Relaxed structures: PdAl

In PdAl, a fraction x of the Pd atoms was replaced by Co. Every composition used one cell of 6 atoms with 3 of these sites, and the atoms and the lattice relaxed.

PdAl (R-3m), relaxed in r2SCAN (VASP):
{"group": "R-3m", "cell": {"a": 4.317, "c": 5.283}, "sites": [["Al", "3b", 0, 0, 0.5], ["Pd", "3a", 0, 0, 0]]}

PdAl (R-3m), relaxed in PBEsol (VASP):
{"group": "R-3m", "cell": {"a": 4.305, "c": 5.268}, "sites": [["Al", "3b", 0, 0, 0.5], ["Pd", "3a", 0, 0, 0]]}

PdAl (R-3m), relaxed in vdW-DF2 (VASP):
{"group": "R-3m", "cell": {"a": 4.436, "c": 5.446}, "sites": [["Al", "3b", 0, 0, 0.5], ["Pd", "3a", 0, 0, 0]]}

PdAl (R-3m), relaxed in LDA (Quantum ESPRESSO):
{"group": "R-3m", "cell": {"a": 4.27, "c": 5.226}, "sites": [["Al", "3b", 0, 0, 0.5], ["Pd", "3a", 0, 0, 0]]}

PdAl (R-3m), relaxed in LAK (VASP):
{"group": "R-3m", "cell": {"a": 4.372, "c": 5.356}, "sites": [["Al", "3b", 0, 0, 0.5], ["Pd", "3a", 0, 0, 0]]}

PdAl (R-3m), relaxed in HSE06 (VASP):
{"group": "R-3m", "cell": {"a": 4.315, "c": 5.298}, "sites": [["Al", "3b", 0, 0, 0.5], ["Pd", "3a", 0, 0, 0]]}

PdAl (R-3m), relaxed in HSEsol (VASP):
{"group": "R-3m", "cell": {"a": 4.284, "c": 5.26}, "sites": [["Al", "3b", 0, 0, 0.5], ["Pd", "3a", 0, 0, 0]]}

CoPd2Al3 (P-3m1), relaxed in PBEsol (VASP):
{"group": "P-3m1", "cell": {"a": 4.206, "c": 5.178}, "sites": [["Al", "1b", 0, 0, 0.5], ["Al", "2d", "1/3", "2/3", 0.1544], ["Co", "1a", 0, 0, 0], ["Pd", "2d", "1/3", "2/3", 0.6698]]}

CoPd2Al3 (P-3m1), relaxed in vdW-DF2 (VASP):
{"group": "P-3m1", "cell": {"a": 4.324, "c": 5.343}, "sites": [["Al", "1b", 0, 0, 0.5], ["Al", "2d", "1/3", "2/3", 0.1524], ["Co", "1a", 0, 0, 0], ["Pd", "2d", "1/3", "2/3", 0.6712]]}

CoPd2Al3 (P-3m1), relaxed in LDA (Quantum ESPRESSO):
{"group": "P-3m1", "cell": {"a": 4.169, "c": 5.136}, "sites": [["Al", "1b", 0, 0, 0.5], ["Al", "2d", "1/3", "2/3", 0.1542], ["Co", "1a", 0, 0, 0], ["Pd", "2d", "1/3", "2/3", 0.6702]]}

CoPd2Al3 (P-3m1), relaxed in LAK (VASP):
{"group": "P-3m1", "cell": {"a": 4.261, "c": 5.251}, "sites": [["Al", "1b", 0, 0, 0.5], ["Al", "2d", "1/3", "2/3", 0.1548], ["Co", "1a", 0, 0, 0], ["Pd", "2d", "1/3", "2/3", 0.6741]]}

Co2PdAl3 (P-3m1), spin-polarized, relaxed in PBEsol (VASP):
{"group": "P-3m1", "cell": {"a": 4.103, "c": 5.057}, "sites": [["Al", "1b", 0, 0, 0.5], ["Al", "2d", "1/3", "2/3", 0.1857], ["Co", "2d", "1/3", "2/3", 0.6672], ["Pd", "1a", 0, 0, 0]]}

Co2PdAl3 (P-3m1), spin-polarized, relaxed in vdW-DF2 (VASP):
{"group": "P-3m1", "cell": {"a": 4.211, "c": 5.211}, "sites": [["Al", "1b", 0, 0, 0.5], ["Al", "2d", "1/3", "2/3", 0.1888], ["Co", "2d", "1/3", "2/3", 0.6656], ["Pd", "1a", 0, 0, 0]]}

Co2PdAl3 (P-3m1), spin-polarized, relaxed in LDA (Quantum ESPRESSO) (doubtful):
{"group": "P-3m1", "cell": {"a": 4.059, "c": 5.014}, "sites": [["Al", "1b", 0, 0, 0.5], ["Al", "2d", "1/3", "2/3", 0.1861], ["Co", "2d", "1/3", "2/3", 0.6649], ["Pd", "1a", 0, 0, 0]]}

CoAl (started in Pm-3m), relaxed in vdW-DF2 (VASP):
{"group": "R-3m", "cell": {"a": 4.086, "c": 5.006}, "sites": [["Al", "3b", 0, 0, 0.5], ["Co", "3a", 0, 0, 0]]}
